CaVMnP2 (I-4m2)

This crystal was built from SrVMnP2 (I-4m2) by replacing Sr by Ca. Relaxed with PBEsol (GPAW) in place of PBEsol (VASP), this cell has proportions that differ by 5%, so its geometry is uncertain.

How was it computed?
PBEsol: plane-wave DFT (VASP), gave the structure
PET-OMat-S: machine-learned potential, relaxed for itself

Computing times, on virtual CPUs of a shared AMD EPYC server
Method | k-points | One run
PBEsol (VASP) | 10×10×10 | not given
r2SCAN (our DFT code) | 10×10×10 | 1.8 min on 1 CPU
HSE06 (VASP) | 8×8×8 | not given
RPA@PBEsol (VASP) | n/a | not given
PET-OMat-S | n/a | under 1 s on 1 CPU
PBEsol+DMFT (w2dynamics) | 12×12×12 | not given
One run is the wall time to compute the 5-atom cell from scratch, at fixed geometry with those k-points, plus any analysis of its bands, orbitals and charges, which differs between methods. HSE06 (VASP) takes its exact exchange from every second k-point along each axis. The RPA's time for a cell covers about twenty starts of its program, on the primitive cell and several k-meshes, which count as one run. DMFT's k-points and times are for primitive cells, which can have fewer atoms, and one run covers its bands and all the iterations of its loop.

The formation energy's elemental references include antiferromagnetic fcc Mn and orthorhombic P. The anisotropy is the energy with the spins across an axis, as a mean over such directions, less that with them along it. Here that axis is the crystal's main axis of symmetry. It is the spin-orbit part alone, with no dipolar or shape energy, for a perfectly ordered crystal at 0 K, from the magnetic force theorem on a finer k-mesh than the one listed (in the first method, 17×17×17). In tests on 17 metals, PBEsol gave the measured sign for 16, but came within a factor of two for only 10. Bulk CaVMnP2 was computed with parallel spins. At its relaxed geometry under PBEsol, one antiparallel start ends within 15 meV per magnetic atom, so the true order is left open.

Where are the atoms?
The crystal is tetragonal (I-4m2). Its primitive cell in POSCAR format:
CaVMnP2
1.0
0 -3.7798 0
-3.7798 0 0
1.8899 -1.8899 -5.4808
P V Mn Ca
2 1 1 1
Direct
0.3732 0.6268 0.2536
0.6268 0.3732 0.7464
0.25 0.25 0.5
0.75 0.75 0.5
0 0 0

What is known of its stability?
At 0 K, rVV10 in our DFT code finds no imaginary vibration at the zone centre. The RPA's numerical error is about 5 meV per atom in a crystal with a clear gap and 15 in one without (40 in a magnetic metal), or at times three times that, so it doesn't resolve smaller differences. Its formation energies count from magnetic elements whose own energies can be 0.1 to 0.2 eV per atom off. In RPA@PBEsol (VASP), at the PBEsol geometry and so with some strain energy, this crystal's formation energy from the elements is −0.802 eV/atom.

What does the calculation predict?
Method | Formation energy (eV/atom) | Spin moment per atom (μB) | Volume per atom (Å³) | Magnetocrystalline anisotropy (positive for an easy axis), in meV/atom
PBEsol | −0.835 | 0.32 | 15.66 | 0.049
PET-OMat-S | −0.807 | n/a | 16.78 | n/a

It has no band gap in PBEsol, and the states at the Fermi level are mainly V d and Mn d. The hybrid HSE06 in our DFT code has no result, as its electronic state failed the program's own checks. The hybrid HSE12s in our DFT code has no result, as its electronic state failed the program's own checks. Dynamical mean-field theory (PBEsol+DMFT in w2dynamics; U = 6 eV and J = 0.76 eV on Mn d; U = 4.9 eV and J = 0.64 eV on V d; a static U of 2 eV on P p) describes the paramagnet at 600 K. Such results depend on U and J, and some true Mott insulators stay metals. The paramagnet is a metal whose quasiparticles are damped, so its mass enhancement is rough. It has a mass enhancement of 2.7 and unscreened d moments of up to 1.7 μB.